Relaxed structures: Li3Au8

In Li3Au8, a fraction x of the Au atoms was replaced by Ag. Every composition used one cell of 11 atoms with 8 of these sites, and the atoms and the lattice relaxed.

Li3Ag3Au5 (Cm), relaxed in PBEsol (VASP):
{"group": "Cm", "cell": {"a": 8.923, "b": 4.011, "c": 10.143, "beta": 104.95}, "sites": [["Ag", "2a", 0.0461, 0.5, 0.8161], ["Ag", "2a", 0.1356, 0.5, 0.4544], ["Ag", "2a", 0.2256, 0.5, 0.089], ["Au", "2a", 0.1822, 0, 0.2732], ["Au", "2a", 0.2731, 0, 0.91], ["Au", "2a", 0.3193, 0.5, 0.7275], ["Au", "2a", 0.366, 0, 0.5451], ["Au", "2a", 0.4548, 0, 0.1828], ["Li", "2a", 0.0958, 0, 0.6404], ["Li", "2a", 0.4042, 0.5, 0.3605], ["Li", "2a", 0.4973, 0.5, 0.0012]]}

Li3Ag4Au4 (Cm), relaxed in PBEsol (VASP):
{"group": "Cm", "cell": {"a": 8.937, "b": 4.016, "c": 10.101, "beta": 104.76}, "sites": [["Ag", "2a", 0.0468, 0.5, 0.8157], ["Ag", "2a", 0.1356, 0.5, 0.455], ["Ag", "2a", 0.1818, 0, 0.2731], ["Ag", "2a", 0.273, 0, 0.9095], ["Au", "2a", 0.2249, 0.5, 0.0886], ["Au", "2a", 0.3215, 0.5, 0.7291], ["Au", "2a", 0.3651, 0, 0.5444], ["Au", "2a", 0.4553, 0, 0.1841], ["Li", "2a", 0.0945, 0, 0.637], ["Li", "2a", 0.4031, 0.5, 0.3596], ["Li", "2a", 0.4985, 0.5, 0.0038]]}

Li3Ag6Au2 (C2/m), relaxed in PBEsol (VASP):
{"group": "C2/m", "cell": {"a": 8.881, "b": 4.027, "c": 10.165, "beta": 105.15}, "sites": [["Ag", "4i", 0.0474, 0.5, 0.8166], ["Ag", "4i", 0.1355, 0.5, 0.4546], ["Ag", "4i", 0.2246, 0.5, 0.0893], ["Au", "4i", 0.1793, 0, 0.2729], ["Li", "2a", 0, 0, 0], ["Li", "4i", 0.0976, 0, 0.6413]]}

Li3Ag8 (C2/m), relaxed in PBEsol (VASP):
{"group": "C2/m", "cell": {"a": 8.969, "b": 4.002, "c": 10.115, "beta": 104.59}, "sites": [["Ag", "4i", 0.0462, 0.5, 0.8162], ["Ag", "4i", 0.1352, 0.5, 0.455], ["Ag", "4i", 0.1799, 0, 0.2724], ["Ag", "4i", 0.226, 0.5, 0.0899], ["Li", "2a", 0, 0, 0], ["Li", "4i", 0.0957, 0, 0.6384]]}
